Crystal record: Ru3RhAl4 (Cmmm)

The starting structure is that of RuAl (Pm-3m), with 1/4 of the Ru replaced by Rh in one ordered arrangement.

Structure relaxed by r2SCAN in our DFT code. Also run on that structure: the hybrid HSE06 (our DFT code). Relaxed separately: PBEsol (our DFT code).

Computing times, on virtual CPUs of a shared Intel Xeon server
Method | k-points | One run
r2SCAN (our DFT code) | 7×7×8 | 87 s on 1 CPU
PBEsol (our DFT code) | 7×7×8 | 57 s on 1 CPU
SCAN (VASP) | 7×7×8 | not given
HSE06 (our DFT code) | 6×6×7 | 80 s on 4 CPUs
HISS (our DFT code) | 6×6×7 | 88 s on 4 CPUs
PBEsol+DMFT (w2dynamics) | 8×8×8 | not given
One run is the wall time to compute the 8-atom cell from scratch, at fixed geometry with those k-points, plus any analysis of its bands, orbitals and charges, which differs between methods. DMFT's k-points and times are for primitive cells, which can have fewer atoms, and one run covers its bands and all the iterations of its loop.

The resistivity is only the part that phonons cause in a perfect, ordered crystal, by the Boltzmann equation with harmonic phonons and no thermal expansion. In tests, half of 74 compounds measured 1.1 to 2 times r2SCAN's value, or 1.2 to 2.1 times PBEsol's, in part from their defects. A quarter measured more, carbides often several times as much, and a few about a third less than was computed. The mean over directions is the inverse of the mean conductivity, and is near a polycrystal's value. HSE06 tends to make a metal's bands too wide and its moments too large, so a GGA is often nearer to measurement. The density of states is a broadened average over interpolated bands, and can be 20% or more from the value at the Fermi level itself.

The crystal is orthorhombic (Cmmm). Its primitive cell in fractional coordinates:
a, b, c = 5.16, 5.16, 4.214 Å; α, β, γ = 90°, 90°, 109.37°
Al 0.7467 0.7467 0
Al 0 0.5 0.5
Al 0.2533 0.2533 0
Al 0.5 0 0.5
Ru 0.7516 0.2484 0
Ru 0.2484 0.7516 0
Ru 0.5 0.5 0.5
Rh 0 0 0.5

Property | Method and value
Formation energy (eV/atom) | r2SCAN gives −0.852, PBEsol gives −0.764
Volume per atom (Å³) | r2SCAN gives 13.23, PBEsol gives 13.15
Resistivity from phonons at 300 K (mean over directions), in μΩ cm | r2SCAN gives 8.53, PBEsol gives 8.79
Bulk modulus (GPa) | PBEsol gives 218
Density of states at E_F (states/eV per atom) | r2SCAN gives 0.62, HSE06 gives 0.32, PBEsol gives 0.67

It has no band gap in r2SCAN, and the states at the Fermi level are mainly Ru d. It has none in HSE06 or HISS either. Dynamical mean-field theory (PBEsol+DMFT in w2dynamics; U = 4.5 eV and J = 0.67 eV on Rh d; U = 4.7 eV and J = 0.62 eV on Ru d) describes the paramagnet at 600 K. Such results depend on U and J. The paramagnet is a Fermi liquid. It has a mass enhancement of 1.2 and no large unscreened d moment.

At 0 K, r2SCAN finds no imaginary vibration in a supercell of 96 atoms.